Orthorhombic HfNbNi from first principles

HfNbNi was derived from TaNbNi (Ima2) by replacing Ta by Hf.

Our DFT code relaxed the cell in r2SCAN, with our DFT code's soft PAW datasets, plane waves to 500 eV, Gaussian smearing of 0.1 eV. A copy was also relaxed with PBEsol (our DFT code).

Computing times, on virtual CPUs of a shared AMD EPYC server
Method | k-points | One run
r2SCAN (our DFT code) | 10×10×10 | 2.6 min on 1 CPU
PBEsol (our DFT code) | 10×10×10 | 1.7 min on 1 CPU
SCAN (VASP) | 10×10×10 | not given
HSE06 (our DFT code) | 8×8×8 | 78 s on 8 CPUs
PBEsol+DMFT (w2dynamics) | 8×8×8 | not given
One run is the wall time to compute the 6-atom cell from scratch, at fixed geometry with those k-points, plus any analysis of its bands, orbitals and charges, which differs between methods. DMFT's k-points and times are for primitive cells, which can have fewer atoms, and one run covers its bands and all the iterations of its loop.

The properties listed below are for a state with no moment on Ni. The plasma energy is the unscreened one, from the bands' slopes on the Fermi surface, which was sampled on a fine grid of its own, and not on the k-mesh. It is not the plasmon's energy, which is shifted by transitions between bands. Among metals that have been measured, Drude fits to optical data mostly come within 10% of such values for simple and noble metals. They are up to about 40% lower for transition metals and their compounds, and lower still for strongly correlated ones. The mean over directions is a root mean square. Spin-orbit coupling can matter with Hf: in tests on metals with 5d elements, it lowered the plasma energy by 5% typically and 17% at most. The resistivity is only the part that phonons cause in a perfect, ordered crystal, by the Boltzmann equation with harmonic phonons and no thermal expansion. In tests, half of 74 compounds measured 1.1 to 2 times r2SCAN's value, or 1.2 to 2.1 times PBEsol's, in part from their defects. A quarter measured more, carbides often several times as much, and a few about a third less than was computed. Spin-orbit coupling is left out, and can matter with Hf: in tests with Ta, W, Re, Ir and Pt, leaving it out put the resistivity 4 to 36% low. With a mean free path under about 3 nm a real metal's resistivity begins to saturate. That is left out, and may be why PBEsol puts titanium's and vanadium's about 25% high. Vanadium's is 60% high in r2SCAN, which makes its coupling too strong. The mean over directions is the inverse of the mean conductivity, and is near a polycrystal's value.

The crystal is orthorhombic (Ima2). Its primitive cell in extended XYZ format, in Å:
6
Lattice="-2.4962 3.143 3.158 2.4962 -3.143 3.158 2.4962 3.143 -3.158" pbc="T T T"
Ni 0 0 4.149
Ni 0 3.143 0.991
Nb 1.248 1.002 2.018
Nb 1.248 2.141 -1.14
Hf 3.744 1.008 -0.006
Hf -1.248 2.135 3.152

Property | r2SCAN | PBEsol
Formation energy (eV/atom) | −0.251 | −0.272
Volume per atom (Å³) | 16.52 | 16.15
Resistivity from phonons at 300 K (mean over directions), in μΩ cm | 63.9 | 55.8
Drude plasma energy (mean over directions), in eV | 3.52 | 3.55

It has no band gap in r2SCAN. It has none in HSE06 either. Dynamical mean-field theory (PBEsol+DMFT in w2dynamics; U = 3 eV and J = 0.48 eV on Nb d; U = 8.5 eV and J = 0.93 eV on Ni d) describes the paramagnet at 600 K. Such results depend on U and J. The paramagnet is a Fermi liquid. It has a mass enhancement of 1.1 and no large unscreened d moment.

At 0 K, r2SCAN finds no imaginary vibration in a supercell of 384 atoms.